Relaxed structures: LiZnSb

Films of LiZnSb with (10-10) faces were cut to different thicknesses. Each has the bulk's composition, and bare surfaces. Indices refer to the conventional cell of the ordered crystal (P63mc). The in-plane lattice was held at the bulk's, and all atoms relaxed.

LiZnSb (P63mc), relaxed in PBE (VASP):
{"group": "P6_3mc", "cell": {"a": 4.462, "c": 7.232}, "sites": [["Li", "2a", 0, 0, 0.176], ["Sb", "2b", "1/3", "2/3", 0.3937], ["Zn", "2b", "1/3", "2/3", 0.0113]]}

The (10-10) surface of LiZnSb (P63mc), 3.9 Å film, relaxed in PBE (VASP):
6
Lattice="4.4622 0 0 0 7.2323 0 0 0 15.5762" pbc="T T F"
Sb 0 1.614 5.999
Li 2.231 1.611 7.535
Zn 0 3.422 7.789
Zn 0 7.038 7.788
Li 2.231 5.227 8.041
Sb 0 5.23 9.577

The (10-10) surface of LiZnSb (P63mc), 7.7 Å film, relaxed in PBE (VASP):
12
Lattice="4.4622 0 0 0 7.2323 0 0 0 19.4406" pbc="T T F"
Sb 0 0.7 6.355
Zn 0 3.119 7.056
Li 2.231 1.719 7.71
Li 2.231 6.276 7.685
Zn 0 0.322 9.044
Sb 0 4.775 8.997
Sb 2.231 1.158 10.444
Zn 2.231 3.938 10.397
Li 0 5.335 11.73
Li 0 2.659 11.756
Zn 2.231 6.735 12.385
Sb 2.231 4.316 13.085

The (10-10) surface of LiZnSb (P63mc), 11.6 Å film, relaxed in PBE (VASP):
18
Lattice="4.4622 0 0 0 7.2323 0 0 0 23.3049" pbc="T T F"
Sb 0 0.611 6.365
Zn 0 3.036 7.062
Li 2.231 6.187 7.623
Li 2.231 1.624 7.788
Zn 0 0.219 9.028
Sb 0 4.66 9.054
Zn 2.231 3.626 10.208
Sb 2.231 0.909 10.505
Li 0 2.683 11.614
Li 0 6.299 11.691
Sb 2.231 4.525 12.8
Zn 2.231 0.01 13.097
Sb 0 1.044 14.251
Zn 0 3.835 14.277
Li 2.231 5.24 15.517
Li 2.231 2.571 15.682
Zn 0 6.653 16.243
Sb 0 4.227 16.94

The (10-10) surface of LiZnSb (P63mc), 15.5 Å film, relaxed in PBE (VASP):
24
Lattice="4.4622 0 0 0 7.2323 0 0 0 27.1693" pbc="T T F"
Sb 0 0.575 6.343
Zn 0 2.994 7.074
Li 2.231 6.124 7.634
Li 2.231 1.574 7.752
Zn 0 0.163 8.998
Sb 0 4.609 9.075
Zn 2.231 3.606 10.269
Sb 2.231 0.871 10.463
Li 0 2.492 11.604
Li 0 6.259 11.687
Sb 2.231 4.514 12.861
Zn 2.231 0.039 13.034
Zn 0 3.655 14.136
Sb 0 0.898 14.309
Li 2.231 2.643 15.482
Li 2.231 6.108 15.565
Sb 0 4.487 16.706
Zn 0 7.222 16.9
Sb 2.231 0.993 18.094
Zn 2.231 3.779 18.171
Li 0 5.19 19.417
Li 0 2.508 19.535
Zn 2.231 6.61 20.095
Sb 2.231 4.191 20.826
